Relaxed structures: Mg4La3

One point defect at a time was put into Mg4La3: La vacancy (next to 8 La and 4 Mg); La interstitial. The perfect cell has 35 atoms. Its lattice was held, and the atoms relaxed.

Mg4La3 (I4/mmm), relaxed in r2SCAN (VASP):
{"group": "I4/mmm", "cell": {"a": 3.497, "c": 33.672}, "sites": [["La", "2a", 0, 0, 0], ["La", "4e", 0, 0, 0.2949], ["Mg", "4e", 0, 0, 0.1304], ["Mg", "4e", 0, 0, 0.4258]]}

Mg4La3 (I4/mmm), relaxed in PBEsol (VASP):
{"group": "I4/mmm", "cell": {"a": 3.452, "c": 33.046}, "sites": [["La", "2a", 0, 0, 0], ["La", "4e", 0, 0, 0.2925], ["Mg", "4e", 0, 0, 0.1328], ["Mg", "4e", 0, 0, 0.4259]]}

A neutral La vacancy (next to 8 La and 4 Mg) in Mg4La3 (I4/mmm), 35-atom cell, relaxed in r2SCAN (VASP):
{"group": "I4", "cell": {"a": 7.819, "c": 33.672}, "sites": [["La", "2a", 0, 0, 0.3061], ["La", "2a", 0, 0, 0.6007], ["La", "8c", 0.0961, 0.3057, 0.0998], ["La", "8c", 0.1074, 0.3181, 0.804], ["La", "8c", 0.1408, 0.3189, 0.3947], ["Mg", "2a", 0, 0, 0.0247], ["Mg", "2a", 0, 0, 0.1732], ["Mg", "2a", 0, 0, 0.4652], ["Mg", "2a", 0, 0, 0.732], ["Mg", "8c", 0.1004, 0.2987, 0.6745], ["Mg", "8c", 0.1009, 0.3151, 0.9718], ["Mg", "8c", 0.1019, 0.2993, 0.2301], ["Mg", "8c", 0.105, 0.2908, 0.5265]]}

A neutral La vacancy (next to 8 La and 4 Mg) in Mg4La3 (I4/mmm), 35-atom cell, relaxed in PBEsol (VASP):
{"group": "I4", "cell": {"a": 7.719, "c": 33.046}, "sites": [["La", "2a", 0, 0, 0.3088], ["La", "2a", 0, 0, 0.6007], ["La", "8c", 0.0971, 0.3045, 0.0998], ["La", "8c", 0.1091, 0.3061, 0.8074], ["La", "8c", 0.1336, 0.3158, 0.3916], ["Mg", "2a", 0, 0, 0.0254], ["Mg", "2a", 0, 0, 0.1737], ["Mg", "2a", 0, 0, 0.4622], ["Mg", "2a", 0, 0, 0.7338], ["Mg", "8c", 0.0995, 0.301, 0.2331], ["Mg", "8c", 0.1001, 0.3095, 0.9684], ["Mg", "8c", 0.1018, 0.299, 0.6745], ["Mg", "8c", 0.1029, 0.2928, 0.5259]]}

A neutral La interstitial in Mg4La3 (I4/mmm), 35-atom cell, relaxed in r2SCAN (VASP):
{"group": "I4", "cell": {"a": 7.819, "c": 33.672}, "sites": [["La", "2a", 0, 0, 0.0988], ["La", "2a", 0, 0, 0.4881], ["La", "2a", 0, 0, 0.5712], ["La", "2a", 0, 0, 0.7982], ["La", "8c", 0.0976, 0.2944, 0.3005], ["La", "8c", 0.1112, 0.2991, 0.0055], ["La", "8c", 0.119, 0.3377, 0.5992], ["Mg", "2a", 0, 0, 0.2257], ["Mg", "2a", 0, 0, 0.3757], ["Mg", "2a", 0, 0, 0.6711], ["Mg", "2a", 0, 0, 0.9305], ["Mg", "8c", 0.0991, 0.3037, 0.7275], ["Mg", "8c", 0.1033, 0.2942, 0.8722], ["Mg", "8c", 0.1043, 0.3184, 0.4272], ["Mg", "8c", 0.1098, 0.3025, 0.1729]]}

A neutral La interstitial in Mg4La3 (I4/mmm), 35-atom cell, relaxed in PBEsol (VASP):
{"group": "I4", "cell": {"a": 7.719, "c": 33.046}, "sites": [["La", "2a", 0, 0, 0.0948], ["La", "2a", 0, 0, 0.4887], ["La", "2a", 0, 0, 0.5719], ["La", "2a", 0, 0, 0.7977], ["La", "8c", 0.0984, 0.2958, 0.3006], ["La", "8c", 0.1124, 0.3019, 0.0072], ["La", "8c", 0.1189, 0.3389, 0.5976], ["Mg", "2a", 0, 0, 0.2266], ["Mg", "2a", 0, 0, 0.3759], ["Mg", "2a", 0, 0, 0.6707], ["Mg", "2a", 0, 0, 0.9328], ["Mg", "8c", 0.099, 0.3054, 0.7277], ["Mg", "8c", 0.1032, 0.2931, 0.872], ["Mg", "8c", 0.1049, 0.3197, 0.4287], ["Mg", "8c", 0.1105, 0.2999, 0.1712]]}
